Relaxed structures: Sn2S3Se

In strained Sn2S3Se, one Sn atom in 8 (next to 6 S) was replaced by Ti or Ga. All runs used one cell of 24 atoms, in which the atoms and the lattice normal to the strained plane relaxed.

Sn2S3Se (P3m1), under +1% of biaxial strain in the (0001) plane, relaxed in LDA (CP2K):
{"group": "P3m1", "cell": {"a": 3.746, "c": 11.264}, "sites": [["S", "1b", "1/3", "2/3", 0.5117], ["S", "1b", "1/3", "2/3", 0.997], ["S", "1c", "2/3", "1/3", 0.7438], ["Se", "1a", 0, 0, 0.2444], ["Sn", "1a", 0, 0, 0.8695], ["Sn", "1c", "2/3", "1/3", 0.3836]]}

Ti substituting for Sn (next to 6 S) in Sn2S3Se (P3m1), under +1% of biaxial strain in the (0001) plane, 1 in 8, relaxed in PBE+D3(BJ) (GPAW):
{"group": "P3m1", "cell": {"a": 7.492, "c": 11.518}, "sites": [["S", "1b", "1/3", "2/3", 0.2522], ["S", "1c", "2/3", "1/3", 0.0033], ["S", "1c", "2/3", "1/3", 0.4904], ["S", "3d", 0.1582, 0.3163, 0.0073], ["S", "3d", 0.1674, 0.3348, 0.4909], ["S", "3d", 0.3248, 0.1624, 0.2484], ["Se", "1a", 0, 0, 0.7559], ["Se", "3d", 0.5004, 0.0008, 0.7573], ["Sn", "1b", "1/3", "2/3", 0.6184], ["Sn", "3d", 0.0067, 0.5033, 0.1224], ["Sn", "3d", 0.3335, 0.1668, 0.6172], ["Ti", "1a", 0, 0, 0.1495]]}

Ti substituting for Sn (next to 6 S) in Sn2S3Se (P3m1), under +1% of biaxial strain in the (0001) plane, 1 in 8, relaxed in LDA (CP2K):
{"group": "P3m1", "cell": {"a": 7.492, "c": 11.092}, "sites": [["S", "1b", "1/3", "2/3", 0.2575], ["S", "1c", "2/3", "1/3", 0.0016], ["S", "1c", "2/3", "1/3", 0.4861], ["S", "3d", 0.1578, 0.3156, 0.0064], ["S", "3d", 0.1677, 0.3355, 0.487], ["S", "3d", 0.3209, 0.1604, 0.2512], ["Se", "1a", 0, 0, 0.7568], ["Se", "3d", 0.5004, 0.0008, 0.7584], ["Sn", "1b", "1/3", "2/3", 0.6179], ["Sn", "3d", 0.0061, 0.5031, 0.1246], ["Sn", "3d", 0.334, 0.167, 0.6165], ["Ti", "1a", 0, 0, 0.1475]]}

Ga substituting for Sn (next to 6 S) in Sn2S3Se (P3m1), under +1% of biaxial strain in the (0001) plane, 1 in 8, relaxed in PBE+D3(BJ) (GPAW):
{"group": "P3m1", "cell": {"a": 7.492, "c": 11.181}, "sites": [["Ga", "1a", 0, 0, 0.1278], ["S", "1b", "1/3", "2/3", 0.2561], ["S", "1c", "2/3", "1/3", 0.4878], ["S", "1c", "2/3", "1/3", 0.9973], ["S", "3d", 0.1628, 0.3257, 0.0025], ["S", "3d", 0.1664, 0.3329, 0.488], ["S", "3d", 0.3251, 0.1625, 0.2505], ["Se", "1a", 0, 0, 0.7625], ["Se", "3d", 0.0007, 0.5003, 0.7626], ["Sn", "1b", "1/3", "2/3", 0.6183], ["Sn", "3d", 0.0001, 0.5001, 0.1276], ["Sn", "3d", 0.3337, 0.1668, 0.6189]]}

Ga substituting for Sn (next to 6 S) in Sn2S3Se (P3m1), under +1% of biaxial strain in the (0001) plane, 1 in 8, relaxed in LDA (CP2K):
{"group": "P3m1", "cell": {"a": 7.492, "c": 10.878}, "sites": [["Ga", "1a", 0, 0, 0.1294], ["S", "1b", "1/3", "2/3", 0.2588], ["S", "1c", "2/3", "1/3", 0.4845], ["S", "1c", "2/3", "1/3", 0.9973], ["S", "3d", 0.1626, 0.3253, 0.0026], ["S", "3d", 0.1665, 0.3329, 0.4849], ["S", "3d", 0.3247, 0.1623, 0.2529], ["Se", "1a", 0, 0, 0.762], ["Se", "3d", 0.0008, 0.5004, 0.7622], ["Sn", "1b", "1/3", "2/3", 0.6176], ["Sn", "3d", 0.0004, 0.5002, 0.1293], ["Sn", "3d", 0.3336, 0.1668, 0.6181]]}
